Computed properties of La5PtZn4 (P4/mmm)

The starting structure is a calculated one from the Alexandria database (agm003639038).

Method
Structure relaxed by r2SCAN in our DFT code. Also run on that structure: the hybrid HSE06 (our DFT code). Relaxed separately: PBEsol (our DFT code).

Computing times, on virtual CPUs of a shared AMD EPYC server
Method | k-points | One run
r2SCAN (our DFT code) | 9×9×2 | 72 s on 1 CPU
PBEsol (our DFT code) | 9×9×2 | 46 s on 1 CPU
r2SCAN+SOC (our DFT code) | 9×9×2 | 67 s on 2 CPUs
HSE06 (our DFT code) | 9×9×2 | 68 s on 8 CPUs
One run is the wall time to compute the 10-atom cell from scratch, at fixed geometry with those k-points, plus any analysis of its bands, orbitals and charges, which differs between methods.

HSE06 tends to make a metal's bands too wide and its moments too large, so a GGA is often nearer to measurement. The density of states is a broadened average over interpolated bands, and can be 20% or more from the value at the Fermi level itself.

Structure
data_La5PtZn4
_symmetry_space_group_name_H-M 'P4/mmm'
_symmetry_Int_Tables_number 123
_cell_length_a 3.74
_cell_length_b 3.74
_cell_length_c 18.636
_cell_angle_alpha 90
_cell_angle_beta 90
_cell_angle_gamma 90
loop_
_atom_site_label
_atom_site_fract_x
_atom_site_fract_y
_atom_site_fract_z
Zn1 0.5 0.5 0.102
Zn2 0.5 0.5 0.3002
La1 0 0 0
La2 0 0 0.2023
La3 0 0 0.4069
Pt1 0.5 0.5 0.5

Properties
Property | Method and value
Formation energy (eV/atom) | r2SCAN gives −0.495, PBEsol gives −0.420
Volume per atom (Å³) | r2SCAN gives 26.07, PBEsol gives 24.84
Bulk modulus (GPa) | PBEsol gives 59
Density of states at E_F (states/eV per atom) | r2SCAN gives 0.92, HSE06 gives 0.74, PBEsol gives 0.96
Shear modulus (GPa) | PBEsol gives 22
Debye temperature from elasticity (K) | PBEsol gives 191

It has no band gap in r2SCAN, and the states at the Fermi level are mainly La d. It has none in HSE06 either. r2SCAN in the program GPAW has no result, as it didn't converge within the allowed steps. PBEsol in the program GPAW has no result, as it didn't converge within the allowed steps.

Stability
At 0 K, PBEsol finds no imaginary vibration at the zone centre, though the machine-learned potential PET-OMat-S finds a vibration that is very soft or unstable.